Relaxed structures: NbMoS4

The amount of As in a sheet of NbMoS4 was varied, by putting it in place of one S atom (next to 2 Mo and 1 Nb) in cells of 36, 24 and 12 atoms. In each cell the atoms and the in-plane lattice relaxed.

As substituting for S (next to 2 Mo and 1 Nb) in a sheet of NbMoS4, 4.17% As, relaxed in PBEsol (GPAW):
36
Lattice="5.5886 -9.6952 0 5.5886 9.6952 0 0 0 16.1386" pbc="T T F"
As 1.746 0 6.247
S 4.714 -8.085 6.515
S 7.416 -6.461 6.54
S 4.672 -4.822 6.525
S 7.419 -3.222 6.525
S 4.644 -1.592 6.532
S 7.441 0 6.543
S 4.644 1.592 6.532
S 7.419 3.222 6.525
S 4.672 4.822 6.525
S 7.416 6.461 6.54
S 4.714 8.085 6.515
Nb 3.743 -6.463 8.061
Mo 6.515 -4.832 8.067
Nb 3.707 -3.203 8.088
Mo 0.966 -1.607 8.101
Mo 6.497 -1.625 8.061
Nb 3.703 0 8.135
Nb 9.369 0 8.075
Mo 0.966 1.607 8.101
Mo 6.497 1.625 8.061
Nb 3.707 3.203 8.088
Mo 6.515 4.832 8.067
Nb 3.743 6.463 8.061
S 4.689 -8.068 9.639
S 7.406 -6.432 9.632
S 4.677 -4.837 9.616
S 7.425 -3.216 9.601
S 1.826 0 9.649
S 7.43 0 9.579
S 7.425 3.216 9.601
S 4.677 4.837 9.616
S 7.406 6.432 9.632
S 4.689 8.068 9.639
S 4.694 -1.605 9.656
S 4.694 1.605 9.656

As substituting for S (next to 2 Mo and 1 Nb) in a sheet of NbMoS4, 6.25% As, relaxed in PBEsol (GPAW):
24
Lattice="5.5849 -6.4706 0 5.5849 6.4706 0 0 0 16.1386" pbc="T T F"
As 1.731 0 6.26
S 4.696 -4.843 6.53
S 7.418 -3.223 6.531
S 4.647 -1.596 6.532
S 7.433 0 6.544
S 4.647 1.596 6.532
S 7.418 3.223 6.531
S 4.696 4.843 6.53
Mo 6.553 -4.842 8.088
Nb 3.714 -3.213 8.08
Mo 6.498 -1.617 8.068
Nb 3.705 0 8.123
Nb 9.354 0 8.078
Mo 6.498 1.617 8.068
Nb 3.714 3.213 8.08
Mo 6.553 4.842 8.088
S 4.689 -4.842 9.629
S 7.415 -3.199 9.629
S 1.818 0 9.623
S 7.42 0 9.592
S 7.415 3.199 9.629
S 4.689 4.842 9.629
S 4.683 -1.604 9.651
S 4.683 1.604 9.651

As substituting for S (next to 2 Mo and 1 Nb) in a sheet of NbMoS4, 12.5% As, relaxed in PBEsol (GPAW):
12
Lattice="0 -6.4575 0 5.5805 3.2288 0 0 0 16.1386" pbc="T T F"
As 1.774 0 6.251
S 1.84 -3.229 6.546
S 4.663 -1.619 6.546
S 4.663 1.619 6.546
Mo 0.953 -4.872 8.088
Nb 3.71 -3.229 8.098
Mo 0.953 -1.585 8.088
Nb 3.71 0 8.117
S 1.819 -3.229 9.63
S 1.836 0 9.636
S 4.689 -1.611 9.652
S 4.689 1.611 9.652
